Relaxed structures: Ta4SnC2Se

In Ta4SnC2Se, every Se atom was replaced by S or Te. Each began in the structure of Ta4SnC2Se, and the atoms and the lattice relaxed within its symmetry.

Ta4SnC2Se (P-6m2), relaxed in mBEEF (VASP):
{"group": "P-6m2", "cell": {"a": 3.302, "c": 12.591}, "sites": [["C", "2h", "1/3", "2/3", 0.2636], ["Se", "1b", 0, 0, 0.5], ["Sn", "1e", "2/3", "1/3", 0], ["Ta", "2g", 0, 0, 0.1796], ["Ta", "2i", "2/3", "1/3", 0.3472]]}

Ta4SnC2S (P-6m2), relaxed in PBEsol (VASP):
{"group": "P-6m2", "cell": {"a": 3.246, "c": 12.614}, "sites": [["C", "2h", "1/3", "2/3", 0.2693], ["S", "1b", 0, 0, 0.5], ["Sn", "1e", "2/3", "1/3", 0], ["Ta", "2g", 0, 0, 0.183], ["Ta", "2i", "2/3", "1/3", 0.3599]]}

Ta4SnC2S (P-6m2), relaxed in mBEEF (VASP):
{"group": "P-6m2", "cell": {"a": 3.257, "c": 12.49}, "sites": [["C", "2h", "1/3", "2/3", 0.2694], ["S", "1b", 0, 0, 0.5], ["Sn", "1e", "2/3", "1/3", 0], ["Ta", "2g", 0, 0, 0.1837], ["Ta", "2i", "2/3", "1/3", 0.3576]]}

Ta4SnC2Te (P-6m2), relaxed in PBEsol (VASP):
{"group": "P-6m2", "cell": {"a": 3.295, "c": 13.249}, "sites": [["C", "2h", "1/3", "2/3", 0.2536], ["Sn", "1e", "2/3", "1/3", 0], ["Ta", "2g", 0, 0, 0.1702], ["Ta", "2i", "2/3", "1/3", 0.3363], ["Te", "1b", 0, 0, 0.5]]}

Ta4SnC2Te (P-6m2), relaxed in mBEEF (VASP):
{"group": "P-6m2", "cell": {"a": 3.324, "c": 12.975}, "sites": [["C", "2h", "1/3", "2/3", 0.2538], ["Sn", "1e", "2/3", "1/3", 0], ["Ta", "2g", 0, 0, 0.1721], ["Ta", "2i", "2/3", "1/3", 0.3341], ["Te", "1b", 0, 0, 0.5]]}
